Relaxed structures: B3PAsSb

A uniaxial stress strained B3PAsSb along [0001]. Positive strain is tensile. Indices refer to the conventional cell of the ordered crystal (P3m1). The atoms and the rest of the lattice relaxed, so that the only stress is the imposed one.

B3PAsSb (P3m1), -1.6% uniaxial strain along [0001], relaxed in r2SCAN (VASP):
{"group": "P3m1", "cell": {"a": 3.448, "c": 8.324}, "sites": [["As", "1a", 0, 0, 0.2395], ["B", "1a", 0, 0, 0.9922], ["B", "1b", "1/3", "2/3", 0.6908], ["B", "1c", "2/3", "1/3", 0.3184], ["P", "1b", "1/3", "2/3", 0.9202], ["Sb", "1c", "2/3", "1/3", 0.5889]]}

B3PAsSb (P3m1), -1.6% uniaxial strain along [0001], relaxed in PBEsol (Quantum ESPRESSO):
{"group": "P3m1", "cell": {"a": 3.433, "c": 8.288}, "sites": [["As", "1a", 0, 0, 0.2397], ["B", "1a", 0, 0, 0.992], ["B", "1b", "1/3", "2/3", 0.6906], ["B", "1c", "2/3", "1/3", 0.3184], ["P", "1b", "1/3", "2/3", 0.9209], ["Sb", "1c", "2/3", "1/3", 0.5884]]}

B3PAsSb (P3m1), -0.8% uniaxial strain along [0001], relaxed in r2SCAN (VASP):
{"group": "P3m1", "cell": {"a": 3.445, "c": 8.391}, "sites": [["As", "1a", 0, 0, 0.2392], ["B", "1a", 0, 0, 0.9923], ["B", "1b", "1/3", "2/3", 0.6913], ["B", "1c", "2/3", "1/3", 0.3186], ["P", "1b", "1/3", "2/3", 0.9199], ["Sb", "1c", "2/3", "1/3", 0.5887]]}

B3PAsSb (P3m1), -0.8% uniaxial strain along [0001], relaxed in PBEsol (Quantum ESPRESSO):
{"group": "P3m1", "cell": {"a": 3.43, "c": 8.356}, "sites": [["As", "1a", 0, 0, 0.2394], ["B", "1a", 0, 0, 0.9922], ["B", "1b", "1/3", "2/3", 0.6911], ["B", "1c", "2/3", "1/3", 0.3187], ["P", "1b", "1/3", "2/3", 0.9206], ["Sb", "1c", "2/3", "1/3", 0.5881]]}

B3PAsSb (P3m1), +0.8% uniaxial strain along [0001], relaxed in r2SCAN (VASP):
{"group": "P3m1", "cell": {"a": 3.439, "c": 8.527}, "sites": [["As", "1a", 0, 0, 0.2386], ["B", "1a", 0, 0, 0.9925], ["B", "1b", "1/3", "2/3", 0.6923], ["B", "1c", "2/3", "1/3", 0.3189], ["P", "1b", "1/3", "2/3", 0.9193], ["Sb", "1c", "2/3", "1/3", 0.5885]]}

B3PAsSb (P3m1), +0.8% uniaxial strain along [0001], relaxed in PBEsol (Quantum ESPRESSO):
{"group": "P3m1", "cell": {"a": 3.423, "c": 8.49}, "sites": [["As", "1a", 0, 0, 0.2387], ["B", "1a", 0, 0, 0.9925], ["B", "1b", "1/3", "2/3", 0.6921], ["B", "1c", "2/3", "1/3", 0.3191], ["P", "1b", "1/3", "2/3", 0.9199], ["Sb", "1c", "2/3", "1/3", 0.5878]]}

B3PAsSb (P3m1), +1.6% uniaxial strain along [0001], relaxed in r2SCAN (VASP):
{"group": "P3m1", "cell": {"a": 3.436, "c": 8.594}, "sites": [["As", "1a", 0, 0, 0.2383], ["B", "1a", 0, 0, 0.9925], ["B", "1b", "1/3", "2/3", 0.6928], ["B", "1c", "2/3", "1/3", 0.319], ["P", "1b", "1/3", "2/3", 0.919], ["Sb", "1c", "2/3", "1/3", 0.5885]]}

B3PAsSb (P3m1), +1.6% uniaxial strain along [0001], relaxed in PBEsol (Quantum ESPRESSO):
{"group": "P3m1", "cell": {"a": 3.42, "c": 8.558}, "sites": [["As", "1a", 0, 0, 0.2384], ["B", "1a", 0, 0, 0.9926], ["B", "1b", "1/3", "2/3", 0.6926], ["B", "1c", "2/3", "1/3", 0.3192], ["P", "1b", "1/3", "2/3", 0.9196], ["Sb", "1c", "2/3", "1/3", 0.5877]]}

B3PAsSb (P3m1), +1.6% uniaxial strain along [0001], other dimensions held, relaxed in r2SCAN (VASP):
{"group": "P3m1", "cell": {"a": 3.442, "c": 8.594}, "sites": [["As", "1a", 0, 0, 0.2383], ["B", "1a", 0, 0, 0.9925], ["B", "1b", "1/3", "2/3", 0.6926], ["B", "1c", "2/3", "1/3", 0.319], ["P", "1b", "1/3", "2/3", 0.919], ["Sb", "1c", "2/3", "1/3", 0.5885]]}

B3PAsSb (P3m1), +1.6% uniaxial strain along [0001], other dimensions held, relaxed in PBEsol (Quantum ESPRESSO):
{"group": "P3m1", "cell": {"a": 3.426, "c": 8.558}, "sites": [["As", "1a", 0, 0, 0.2384], ["B", "1a", 0, 0, 0.9925], ["B", "1b", "1/3", "2/3", 0.6925], ["B", "1c", "2/3", "1/3", 0.3192], ["P", "1b", "1/3", "2/3", 0.9196], ["Sb", "1c", "2/3", "1/3", 0.5878]]}
